Crystal record: Mn3FeSn2F12 (C2)

This crystal was modelled from Mn2SnF6 (P-31m) by replacing 25% of the Mn by Fe in an ordered pattern.

We optimised the atoms and lattice with plane-wave PBEsol, keeping the symmetry. We then ran the hybrid HSE06 on the result.

Computing times, on virtual CPUs of a shared AMD EPYC server
Method | k-points | One run
PBEsol | 8×8×8 | 3.9 min on 6 CPUs
r2SCAN | 8×8×8 | 2.1 min on 12 CPUs
HSE06 | 5×5×5 | 1.8 min on 16 CPUs
HISS | 5×5×5 | 1.7 min on 16 CPUs
PBEsol+DMFT (w2dynamics) | 8×6×6 | not given
One run is the wall time to compute the 18-atom cell from scratch, at fixed geometry with those k-points, plus any analysis of its bands, orbitals and charges, which differs between methods. DMFT's k-points and times are for primitive cells, which can have fewer atoms, and one run covers its bands and all the iterations of its loop.

The formation energy's elemental references include antiferromagnetic fcc Mn. Bulk Mn3FeSn2F12 was computed with parallel spins. At its relaxed geometry under PBEsol, the lower of two antiparallel starts ends within 15 meV per magnetic atom, so the true order is left open. The k-mesh alone changes the proportions of a cell here by 9.1%, so axial ratios and single lattice constants are uncertain by about that much.

{"space_group": "C2 (No. 5)", "abc_angstrom": [11.555, 9.492, 5.499], "angles": [90, 118.39, 90], "sites": [["F", "4c", 0.3893, 0.4982, 0.5309], ["F", "4c", 0.3915, 0.0067, 0.0423], ["F", "4c", 0.3905, 0.3122, 0.0691], ["F", "4c", 0.1116, 0.3275, 0.4358], ["F", "4c", 0.3908, 0.6832, 0.0695], ["F", "4c", 0.3872, 0.17, 0.5646], ["Fe", "2a", 0, 0.6674, 0], ["Mn", "2b", 0, 0.1673, 0.5], ["Mn", "2b", 0, 0.8282, 0.5], ["Mn", "2a", 0, 0.339, 0], ["Sn", "4c", 0.2504, 0.0011, 0.2529]]}

Method | Band gap (eV) | Formation energy (eV/atom) | Spin moment per atom (μB) | Volume per atom (Å³)
PBEsol | 0.09 | −2.136 | 1.06 | 14.74
HSE06 | 3.35 | n/a | 1.06 | n/a

The PBEsol gap is so narrow that the bands may be crossed or inverted. The hybrid HISS in a DFT program disagrees on the band gap, giving 4.58 eV. The machine-learned potential MACE-MPA-0 disagrees on the volume per atom, giving 16.02 Å³. Dynamical mean-field theory (PBEsol+DMFT in w2dynamics; U = 7.2 eV and J = 0.82 eV on Fe d; U = 6.8 eV and J = 0.76 eV on Mn d; a static U of 12 eV on F p) describes the paramagnet at 600 K. Such results depend on U and J, and a gap is typically 0.6 eV off. The paramagnet is an insulator, whose states are 96% Fe and Mn d just below the gap and 1% just above. It has a gap of about 4.2 eV and unscreened d moments of up to 4.9 μB.

At 0 K, the machine-learned potential MACE-MPA-0 finds it unstable, with imaginary vibration at the zone centre (down to 30i cm⁻¹).